Relaxed structures: In2Te3

The crystal structure of In2Te3 was changed from Imm2 to R-3m or P3m1. The composition was held, and the atoms and the lattice relaxed within each structure's symmetry.

In2Te3 (Imm2), relaxed in PBE+D3(BJ) (VASP):
{"group": "Imm2", "cell": {"a": 4.37, "b": 13.1, "c": 6.16}, "sites": [["In", "4d", 0, 0.1601, 0.7617], ["Te", "2a", 0, 0, 0.0516], ["Te", "4d", 0, 0.3551, 0.9624]]}

In2Te3 (P3m1), unstable to distortion according to a learned potential, relaxed in PBE+D3(BJ) (VASP):
{"group": "P3m1", "cell": {"a": 4.442, "c": 10.677}, "sites": [["In", "1a", 0, 0, 0.9717], ["In", "1c", "2/3", "1/3", 0.3824], ["Te", "1a", 0, 0, 0.2488], ["Te", "1b", "1/3", "2/3", 0.8477], ["Te", "1c", "2/3", "1/3", 0.6329]]}
